Crystal record: Ca2Zn3S3Te2 (R3m)

Ca2Zn3S3Te2 was modelled from Mg2Zn3S3Te2 (R3m; itself made from ZnS by substitution) by replacing Mg by Ca.

HSE06: hybrid DFT, gave the structure
r2SCAN: meta-GGA DFT, relaxed for itself
MACE-MPA-0: machine-learned potential, relaxed for itself
r2SCAN+rVV10: meta-GGA DFT, relaxed for itself

Computing times, on virtual CPUs of a shared AMD EPYC server
Method | k-points | One run
HSE06 | 6×6×6 | 66 s on 8 CPUs
r2SCAN | 6×6×6 | 90 s on 1 CPU
r2SCAN+rVV10 | 6×6×6 | 63 s on 1 CPU
B3LYP | 4×4×4 | 88 s on 2 CPUs
MACE-MPA-0 | n/a | under 1 s on 1 CPU
One run is the wall time to compute the 10-atom cell from scratch, at fixed geometry with those k-points, plus any analysis of its bands, orbitals and charges, which differs between methods.

Spin-orbit coupling is left out of the properties listed below, though the crystal holds Te. The formation energy's elemental references include the S8 molecule.

Trigonal, R3m (No. 160, hexagonal axes), with a = 4.312 Å, c = 52.507 Å
Ca 3a (0, 0, 0.8617), 3a (0, 0, 0.0008)
S 3a (0, 0, 0.3168), 3a (0, 0, 0.5108), 3a (0, 0, 0.0533)
Zn 3a (0, 0, 0.2724), 3a (0, 0, 0.4662), 3a (0, 0, 0.7317)
Te 3a (0, 0, 0.9209), 3a (0, 0, 0.7822)

Property | HSE06 | r2SCAN | MACE-MPA-0 | r2SCAN+rVV10
Band gap (eV) | 1.50 | 1.06 | n/a | 1.04
Formation energy (eV/atom) | −1.190 | −1.213 | −1.064 | −1.213
Volume per atom (Å³) | 28.18 | 27.85 | 28.67 | 27.47
Harmonic-mean electron mass (m_e) | n/a | 0.251 | n/a | n/a
Harmonic-mean hole mass (m_e) | n/a | 0.34 | n/a | n/a

In HSE06 the gap is direct. PBEsol in a DFT program disagrees on the band gap, giving 0.62 eV.

At 0 K, MACE-MPA-0 finds a vibration that is very soft or unstable.